Relaxed structures: SnSi4

In SnSi4, one Si atom in 24 (site 2 of 5) was replaced by B or Ge. All runs used one cell of 30 atoms, in which the atoms and the lattice relaxed.

B substituting for Si (site 2 of 5) in SnSi4 (Cm), 1 in 24, relaxed in r2SCAN:
30
Lattice="-3.9516 -0.0006 -5.616 7.8709 -0.0001 -5.5932 -1.9763 -9.9557 -2.8088" pbc="T T T"
Si 1.943 -8.14 -12.621
Si 1.942 -6.151 -11.394
Sn 3.922 -6.038 -9.813
Sn -0.03 -5.942 -9.777
Si 3.855 -1.84 -9.812
Si 0.018 -3.554 -8.708
Si 3.927 -3.806 -8.563
Si 0.003 -0.211 -8.463
Si -0.02 -8.131 -8.351
Si -3.938 -8.17 -8.349
Si 3.919 -8.142 -8.32
Si 3.919 -0.014 -8.306
Sn -1.927 -3.892 -7.055
Si 1.944 -8.172 -6.989
Si -1.987 -8.145 -7
Sn 1.914 -3.846 -6.986
Si 1.934 -0.061 -6.987
Si -1.945 -0.043 -7.043
Sn 5.87 -3.86 -6.929
Si 5.866 -0.053 -6.939
Si -1.955 -6.138 -5.809
Si 1.967 -6.144 -5.797
Si -1.979 -1.83 -5.511
Si 2.184 -1.811 -5.368
Si 5.684 -1.813 -5.343
Sn -0.008 -6.041 -4.184
Si 0.045 -1.842 -4.218
B 3.923 -1.818 -4.184
Si -0.017 -3.793 -2.944
Si -0.013 -0.037 -2.688

B substituting for Si (site 2 of 5) in SnSi4 (Cm), 1 in 24, relaxed in PBEsol:
30
Lattice="-3.9397 -0.0008 -5.5996 7.8437 -0.0002 -5.5745 -1.9704 -9.9223 -2.8008" pbc="T T T"
Si 1.934 -8.121 -12.586
Si 1.931 -6.135 -11.363
Sn 3.908 -6.017 -9.782
Si 3.836 -1.829 -9.785
Sn -0.031 -5.917 -9.741
Si 0.02 -3.531 -8.688
Si 3.913 -3.79 -8.536
Si 0.003 -0.221 -8.44
Si -3.925 -8.149 -8.325
Si -0.023 -8.106 -8.327
Si 3.902 -8.116 -8.295
Si 3.904 -0.016 -8.275
Si 1.934 -8.152 -6.966
Si -1.982 -8.127 -6.978
Sn -1.916 -3.878 -7.035
Sn 1.903 -3.826 -6.96
Si 1.92 -0.065 -6.968
Si -1.935 -0.045 -7.029
Sn 5.849 -3.843 -6.899
Si 5.845 -0.059 -6.917
Si -1.946 -6.12 -5.796
Si 1.96 -6.123 -5.783
Si -1.974 -1.822 -5.493
Si 2.184 -1.8 -5.345
Si 5.654 -1.803 -5.316
Sn -0.008 -6.02 -4.165
Si 0.048 -1.83 -4.212
B 3.907 -1.806 -4.174
Si -0.019 -3.774 -2.934
Si -0.014 -0.041 -2.674

Ge substituting for Si (site 2 of 5) in SnSi4 (Cm), 1 in 24, relaxed in r2SCAN:
30
Lattice="-4.0052 -0.0006 -5.6642 8.0054 -0.0006 -5.6606 -2.0026 -10.0565 -2.8332" pbc="T T T"
Si 1.997 -8.2 -12.73
Si 1.999 -6.21 -11.484
Si -2.008 -10.025 -11.22
Si -4.01 -10.051 -9.885
Si -0.005 -10.051 -9.889
Si 4.005 -10.053 -9.894
Sn -0.002 -6.121 -9.915
Sn 3.998 -6.111 -9.909
Si 4.007 -1.856 -9.902
Si 4.001 -3.847 -8.654
Si -0.006 -3.881 -8.637
Si -4.009 -8.214 -8.392
Si 0 -8.22 -8.391
Si 4.001 -8.221 -8.391
Si 4.001 -0.001 -8.404
Si -2.004 -8.198 -7.073
Si 2 -8.194 -7.069
Sn -2.01 -3.954 -7.077
Sn 2 -3.955 -7.083
Sn 6.009 -3.954 -7.09
Si -2.007 -6.213 -5.819
Si 2.004 -6.209 -5.821
Si -2.001 -10.053 -5.58
Si -2.003 -1.838 -5.565
Si 1.97 -1.841 -5.584
Si 6.034 -1.842 -5.584
Sn 0 -6.11 -4.255
Si -0.007 -1.855 -4.24
Ge 4.001 -1.854 -4.24
Si 0.004 -3.849 -2.999

Ge substituting for Si (site 2 of 5) in SnSi4 (Cm), 1 in 24, relaxed in PBEsol:
30
Lattice="-3.9952 -0.0006 -5.6489 7.9842 -0.0006 -5.6446 -1.9977 -10.0255 -2.8255" pbc="T T T"
Si 1.99 -8.18 -12.697
Si 1.994 -6.193 -11.456
Si -2.004 -9.992 -11.184
Si -4.001 -10.019 -9.862
Si -0.005 -10.019 -9.866
Si 3.994 -10.022 -9.871
Sn -0.003 -6.105 -9.884
Sn 3.987 -6.095 -9.877
Si 3.996 -1.844 -9.877
Si -0.007 -3.868 -8.615
Si 3.99 -3.832 -8.633
Si -4 -8.192 -8.367
Si 0 -8.199 -8.366
Si 3.99 -8.199 -8.366
Si 3.99 -0.001 -8.377
Si -1.999 -8.179 -7.057
Si 1.994 -8.174 -7.052
Sn -2.007 -3.94 -7.053
Sn 1.995 -3.941 -7.06
Sn 5.993 -3.94 -7.068
Si -2.002 -6.197 -5.805
Si 2 -6.192 -5.808
Si -1.996 -10.021 -5.561
Si 1.963 -1.832 -5.568
Si 6.019 -1.833 -5.568
Si -1.999 -1.829 -5.548
Sn 0.001 -6.094 -4.241
Si -0.008 -1.843 -4.231
Ge 3.991 -1.842 -4.23
Si 0.005 -3.836 -2.995
